Pt4Ge3Si3 (Pm)

The starting structure is that of Pt2Ge3 (Pnma), with half of the Ge replaced by Si in one ordered arrangement.

Method
PBEsol: plane-wave DFT (GPAW), gave the structure
SevenNet-0: machine-learned potential, relaxed for itself

Computing times, on virtual CPUs of a shared server
Method | k-points | One run
PBEsol (GPAW) | 5×10×2 | 3.7 min on 8 CPUs
SevenNet-0 | n/a | under 1 s on 1 CPU
One run is the wall time to compute the 20-atom cell from scratch, at fixed geometry with those k-points, plus any analysis of its bands, orbitals and charges, which differs between methods.

The density of states is a broadened average over interpolated bands, and can be 20% or more from the value at the Fermi level itself. The k-mesh alone can make changes of about 3% in the density of states, so its trend here is hardly resolved.

Structure
The crystal is monoclinic (Pm). Its primitive cell in extended XYZ format, in Å:
20
Lattice="6.1404 0 0 0 0 -3.3572 -0.0174 16.0879 0" pbc="T T T"
Si 5.22 11.829 -1.679
Si 2.662 1.097 0
Si 2.078 12.453 0
Si 0.933 4.249 0
Si 0.515 14.273 0
Si 5.582 1.778 -1.679
Ge 5.806 6.898 -1.679
Ge 0.368 9.22 0
Ge 3.366 14.929 -1.679
Ge 2.505 6.163 0
Ge 3.661 9.94 -1.679
Ge 4.041 3.638 -1.679
Pt 1.292 10.916 -1.679
Pt 1.118 15.967 -1.679
Pt 1.722 2.685 -1.679
Pt 4.262 8.15 0
Pt 1.9 7.968 -1.679
Pt 4.38 13.312 0
Pt 4.905 5.263 0
Pt 4.912 0.149 0

Stability
At 0 K, SevenNet-0 finds it unstable, with imaginary vibration in a supercell of 80 atoms (down to 35i cm⁻¹).

Properties
Formation energy (eV/atom): PBEsol gives −0.501, SevenNet-0 gives −0.482
Volume per atom (Å³): PBEsol gives 16.58, SevenNet-0 gives 17.33
Bulk modulus (GPa): SevenNet-0 gives 107
Density of states within 0.4 eV of E_F (states/eV per atom): PBEsol gives 0.25

It has no band gap in PBEsol.